Relaxed structures: Pb2Cd2SSe3

In Pb2Cd2SSe3, every Cd atom was replaced by Be or Zn. Each began in the structure of Pb2Cd2SSe3, and the atoms and the lattice relaxed within its symmetry.

Pb2Cd2SSe3 (Pm), relaxed in PBEsol (our DFT code):
{"group": "Pm", "cell": {"a": 7.106, "b": 4.116, "c": 7.119, "beta": 109.44}, "sites": [["Cd", "1a", 0.5111, 0, 0.5119], ["Cd", "1b", 0.5052, 0.5, 0.9931], ["Pb", "1a", 0.996, 0, 0.9974], ["Pb", "1b", 0.9977, 0.5, 0.5007], ["S", "1b", 0.7219, 0.5, 0.7402], ["Se", "1a", 0.2767, 0, 0.758], ["Se", "1a", 0.7199, 0, 0.2411], ["Se", "1b", 0.2715, 0.5, 0.2576]]}

Pb2Cd2SSe3 (Pm), relaxed in optPBE-vdW (VASP):
{"group": "Pm", "cell": {"a": 7.286, "b": 4.211, "c": 7.286, "beta": 109.39}, "sites": [["Cd", "1a", 0.5128, 0, 0.5121], ["Cd", "1b", 0.9924, 0.5, 0.5056], ["Pb", "1a", 0.9984, 0, 0.9973], ["Pb", "1b", 0.5003, 0.5, 0.9979], ["S", "1b", 0.7407, 0.5, 0.7234], ["Se", "1a", 0.2416, 0, 0.721], ["Se", "1a", 0.7571, 0, 0.2745], ["Se", "1b", 0.2567, 0.5, 0.2682]]}

Pb2Cd2SSe3 (Pm), relaxed in LDA (SIESTA):
{"group": "Pm", "cell": {"a": 7.068, "b": 4.098, "c": 7.087, "beta": 109.49}, "sites": [["Cd", "1a", 0.5109, 0, 0.5117], ["Cd", "1b", 0.5052, 0.5, 0.9932], ["Pb", "1a", 0.9952, 0, 0.9964], ["Pb", "1b", 0.9974, 0.5, 0.5013], ["S", "1b", 0.721, 0.5, 0.7399], ["Se", "1a", 0.2772, 0, 0.7584], ["Se", "1a", 0.72, 0, 0.2409], ["Se", "1b", 0.2732, 0.5, 0.2581]]}

Pb2Zn2SSe3 (Pm), unstable to distortion according to a learned potential, relaxed in PBEsol (our DFT code):
{"group": "Pm", "cell": {"a": 7.085, "b": 3.833, "c": 7.381, "beta": 112.49}, "sites": [["Pb", "1a", 0.0092, 0, 0.0115], ["Pb", "1b", 0.5071, 0.5, 0.0057], ["S", "1b", 0.7151, 0.5, 0.6807], ["Se", "1a", 0.2217, 0, 0.6881], ["Se", "1a", 0.7979, 0, 0.274], ["Se", "1b", 0.2959, 0.5, 0.2642], ["Zn", "1a", 0.4932, 0, 0.5447], ["Zn", "1b", 0.9599, 0.5, 0.531]]}

Pb2Zn2SSe3 (Pm), unstable to distortion according to a learned potential, relaxed in optPBE-vdW (VASP):
{"group": "Pm", "cell": {"a": 7.187, "b": 3.947, "c": 7.775, "beta": 111.79}, "sites": [["Pb", "1a", 0.0128, 0, 0.018], ["Pb", "1b", 0.5121, 0.5, 0.0171], ["S", "1b", 0.7108, 0.5, 0.6682], ["Se", "1a", 0.2164, 0, 0.6794], ["Se", "1a", 0.7921, 0, 0.2646], ["Se", "1b", 0.2839, 0.5, 0.2479], ["Zn", "1a", 0.5049, 0, 0.5687], ["Zn", "1b", 0.9671, 0.5, 0.536]]}

Pb2Zn2SSe3 (Pm), unstable to distortion according to a learned potential, relaxed in r2SCAN (GPAW) (doubtful: it relaxed to a cell whose proportions differ from the given one's by over 8%):
{"group": "Pm", "cell": {"a": 6.955, "b": 3.921, "c": 8.016, "beta": 109.38}, "sites": [["Pb", "1a", 0.0106, 0, 0.0239], ["Pb", "1b", 0.5241, 0.5, 0.0319], ["S", "1b", 0.7042, 0.5, 0.6483], ["Se", "1a", 0.2105, 0, 0.6634], ["Se", "1a", 0.7769, 0, 0.2554], ["Se", "1b", 0.2666, 0.5, 0.2347], ["Zn", "1a", 0.5172, 0, 0.5815], ["Zn", "1b", 0.9899, 0.5, 0.5607]]}

Pb2Zn2SSe3 (Pm), unstable to distortion according to a learned potential, relaxed in LDA (SIESTA) (doubtful: it relaxed to a cell whose proportions differ from the given one's by over 8%):
{"group": "Pm", "cell": {"a": 6.8, "b": 3.927, "c": 6.986, "beta": 108.86}, "sites": [["Pb", "1a", 0.9986, 0, 0.9986], ["Pb", "1b", 0.5014, 0.5, 0.9992], ["S", "1b", 0.7312, 0.5, 0.698], ["Se", "1a", 0.2349, 0, 0.6995], ["Se", "1a", 0.7633, 0, 0.2934], ["Se", "1b", 0.2621, 0.5, 0.2834], ["Zn", "1a", 0.519, 0, 0.5183], ["Zn", "1b", 0.9895, 0.5, 0.5096]]}

Pb2Zn2SSe3 (Pm), held on the lattice of Pb2Cd2SSe3, relaxed in PBEsol (our DFT code):
{"group": "Pm", "cell": {"a": 7.106, "b": 4.116, "c": 7.119, "beta": 109.44}, "sites": [["Pb", "1a", 0.0199, 0, 0.0078], ["Pb", "1b", 0.0066, 0.5, 0.5003], ["S", "1b", 0.6809, 0.5, 0.7247], ["Se", "1a", 0.2683, 0, 0.7373], ["Se", "1a", 0.6702, 0, 0.221], ["Se", "1b", 0.2537, 0.5, 0.2561], ["Zn", "1a", 0.5337, 0, 0.5505], ["Zn", "1b", 0.5667, 0.5, 0.0024]]}

Pb2Zn2SSe3 (Pm), held on the lattice of Pb2Cd2SSe3, relaxed in optPBE-vdW (VASP) (doubtful: this method may have relaxed the cell to another structure than the given one):
{"group": "Pm", "cell": {"a": 7.285, "b": 4.211, "c": 7.286, "beta": 109.4}, "sites": [["Pb", "1a", 0.0272, 0, 0.0174], ["Pb", "1b", 0.9999, 0.5, 0.4896], ["S", "1b", 0.6814, 0.5, 0.7165], ["Se", "1a", 0.2445, 0, 0.7249], ["Se", "1a", 0.6773, 0, 0.2014], ["Se", "1b", 0.2541, 0.5, 0.256], ["Zn", "1a", 0.5175, 0, 0.5891], ["Zn", "1b", 0.5982, 0.5, 0.0051]]}

Pb2Zn2SSe3 (Pm), held on the lattice of Pb2Cd2SSe3, relaxed in r2SCAN (GPAW) (doubtful: this method may have relaxed the cell to another structure than the given one):
{"group": "Pm", "cell": {"a": 7.181, "b": 4.151, "c": 7.2, "beta": 109.35}, "sites": [["Pb", "1a", 0.0161, 0, 0.0289], ["Pb", "1b", 0.4877, 0.5, 0.9985], ["S", "1b", 0.7158, 0.5, 0.6779], ["Se", "1a", 0.1974, 0, 0.6772], ["Se", "1a", 0.7212, 0, 0.2417], ["Se", "1b", 0.2544, 0.5, 0.252], ["Zn", "1a", 0.6, 0, 0.5192], ["Zn", "1b", 0.0075, 0.5, 0.6046]]}

Pb2Zn2SSe3 (Pm), held on the lattice of Pb2Cd2SSe3, relaxed in LDA (SIESTA):
{"group": "Pm", "cell": {"a": 7.068, "b": 4.098, "c": 7.087, "beta": 109.49}, "sites": [["Pb", "1a", 0.0104, 0, 0.0068], ["Pb", "1b", 0.0032, 0.5, 0.4988], ["S", "1b", 0.6898, 0.5, 0.7276], ["Se", "1a", 0.2848, 0, 0.7572], ["Se", "1a", 0.6857, 0, 0.2312], ["Se", "1b", 0.2656, 0.5, 0.2584], ["Zn", "1a", 0.5354, 0, 0.5354], ["Zn", "1b", 0.5251, 0.5, 0.9848]]}
